Crystal record: NaSrIrH6 (P3m1)

This crystal was derived from CsPbIrH6 (P3m1) by replacing Cs by Na, then replacing Pb by Sr.

Our DFT code relaxed the cell in r2SCAN, with our DFT code's soft PAW datasets, plane waves to 500 eV, Gaussian smearing of 0.02 eV. That geometry also served for the hybrid HSE06 (VASP) and the hybrid DSH+SOC (our DFT code). A copy was also relaxed with PBEsol (VASP).

Computing times, on virtual CPUs of a shared AMD EPYC server
Method | k-points | One run
r2SCAN (our DFT code) | 6×6×5 | 26 s on 1 CPU
PBEsol (VASP) | 6×6×5 | not given
r2SCAN+rVV10 (VASP) | 6×6×5 | not given
TM (VASP) | 6×6×5 | not given
HSE06 (VASP) | 4×4×3 | not given
DSH+SOC (our DFT code) | 4×4×3 | 97 s on 2 CPUs
RPA@r2SCAN (VASP) | n/a | not given
One run is the wall time to compute the 9-atom cell from scratch, at fixed geometry with those k-points, plus any analysis of its bands, orbitals and charges, which differs between methods. One run of DSH+SOC (our DFT code) leaves out the run for its permittivity. The RPA's time for a cell covers about twenty starts of its program, on the primitive cell and several k-meshes, which count as one run.

DSH is the doubly screened hybrid on PBE, with full exact exchange at short range, a share 1/ε∞ at long range, and a range that follows from the valence electrons' density. By the cell's electronic permittivity in r2SCAN, 1/ε∞ is 26.3%.

The crystal is trigonal (P3m1). Its primitive cell in extended XYZ format, in Å:
9
Lattice="5.0357 0 0 -2.5178 4.361 0 0 0 4.6307" pbc="T T T"
H -1.167 3.581 2.643
H 0 1.559 2.643
H 1.167 3.581 2.643
H 1.185 2.223 0.694
H 0 4.276 0.694
H -1.185 2.223 0.694
Na 0 0 0.857
Ir 0 2.907 1.661
Sr 2.518 1.454 3.078

At 0 K, r2SCAN finds no imaginary vibration at the zone centre. The RPA's numerical error is about 5 meV per atom in a crystal with a clear gap and 15 in one without, or at times three times that, so it doesn't resolve smaller differences. In RPA@r2SCAN (VASP), at the r2SCAN geometry, this crystal's formation energy from the elements is −0.479 eV/atom.

Property | Method and value
Band gap (eV) | r2SCAN gives 3.10, HSE06 gives 4.09, PBEsol gives 2.58, DSH+SOC gives 5.16
Formation energy (eV/atom) | r2SCAN gives −0.565, PBEsol gives −0.507
Volume per atom (Å³) | r2SCAN gives 11.30, PBEsol gives 11.05
Mean static permittivity | r2SCAN gives 10.1, PBEsol gives 10.8
Bulk modulus (GPa) | PBEsol gives 33
Harmonic-mean electron mass (m_e) | r2SCAN gives 0.964, PBEsol gives 0.898
Long-wavelength refractive index | r2SCAN gives 1.95, PBEsol gives 2.07
Shear modulus (GPa) | PBEsol gives 16
Debye temperature from elasticity (K) | PBEsol gives 261
Highest TO phonon at Γ (cm⁻¹) | r2SCAN gives 2066, PBEsol gives 2033

In r2SCAN the gap is direct; the valence edge is mainly Ir d; the conduction edge is mainly Na s, H s and Ir d.